Relaxed structures: Y4PtSe2S

One point defect at a time was put into Y4PtSe2S: S vacancy; Pt vacancy. The perfect cell has 32 atoms. Its lattice was held, and the atoms relaxed.

A neutral S vacancy in Y4PtSe2S (P2/m), 32-atom cell, relaxed in r2SCAN:
{"group": "C2/m", "cell": {"a": 14.176, "b": 15.935, "c": 8.236, "beta": 125.19}, "sites": [["Pt", "8j", 0.2469, 0.1223, 0.9999], ["S", "2b", 0, 0.5, 0], ["S", "4g", 0, 0.2507, 0], ["Se", "2c", 0, 0, 0.5], ["Se", "2d", 0, 0.5, 0.5], ["Se", "4h", 0, 0.2488, 0.5], ["Se", "8j", 0.2462, 0.3734, 0.4942], ["Y", "4i", 0.2446, 0, 0.2356], ["Y", "4i", 0.2474, 0.5, 0.2343], ["Y", "8j", 0.0036, 0.1243, 0.7633], ["Y", "8j", 0.0074, 0.3754, 0.766], ["Y", "8j", 0.246, 0.2507, 0.2258]]}

A neutral S vacancy in Y4PtSe2S (P2/m), 32-atom cell, relaxed in PBEsol:
{"group": "C2/m", "cell": {"a": 13.96, "b": 15.735, "c": 8.116, "beta": 125.29}, "sites": [["Pt", "8j", 0.2466, 0.1219, 0.9992], ["S", "2b", 0, 0.5, 0], ["S", "4g", 0, 0.2498, 0], ["Se", "2c", 0, 0, 0.5], ["Se", "2d", 0, 0.5, 0.5], ["Se", "4h", 0, 0.2489, 0.5], ["Se", "8j", 0.2465, 0.3732, 0.4953], ["Y", "4i", 0.2453, 0, 0.2402], ["Y", "4i", 0.2468, 0.5, 0.2401], ["Y", "8j", 0.0011, 0.1247, 0.7592], ["Y", "8j", 0.0046, 0.3748, 0.7642], ["Y", "8j", 0.2456, 0.2505, 0.2302]]}

A neutral Pt vacancy in Y4PtSe2S (P2/m), 32-atom cell, relaxed in r2SCAN:
{"group": "C2/m", "cell": {"a": 14.176, "b": 15.935, "c": 8.236, "beta": 125.19}, "sites": [["Pt", "2b", 0, 0.5, 0], ["Pt", "4g", 0, 0.2488, 0], ["S", "8j", 0.2482, 0.1243, 0.9992], ["Se", "2c", 0, 0, 0.5], ["Se", "2d", 0, 0.5, 0.5], ["Se", "4h", 0, 0.2493, 0.5], ["Se", "8j", 0.2476, 0.1237, 0.4959], ["Y", "4i", 0.2447, 0.5, 0.2344], ["Y", "4i", 0.2468, 0, 0.2354], ["Y", "8j", 0.0035, 0.3752, 0.7686], ["Y", "8j", 0.0045, 0.1272, 0.7692], ["Y", "8j", 0.2439, 0.2501, 0.2348]]}

A neutral Pt vacancy in Y4PtSe2S (P2/m), 32-atom cell, relaxed in PBEsol:
{"group": "C2/m", "cell": {"a": 13.96, "b": 15.735, "c": 8.116, "beta": 125.29}, "sites": [["Pt", "2b", 0, 0.5, 0], ["Pt", "4g", 0, 0.2488, 0], ["S", "8j", 0.2487, 0.1246, 0.9996], ["Se", "2c", 0, 0, 0.5], ["Se", "2d", 0, 0.5, 0.5], ["Se", "4h", 0, 0.2487, 0.5], ["Se", "8j", 0.2484, 0.1242, 0.4971], ["Y", "4i", 0.2475, 0.5, 0.2366], ["Y", "4i", 0.248, 0, 0.2368], ["Y", "8j", 0.004, 0.3753, 0.7641], ["Y", "8j", 0.0045, 0.1254, 0.7663], ["Y", "8j", 0.2473, 0.2503, 0.2373]]}
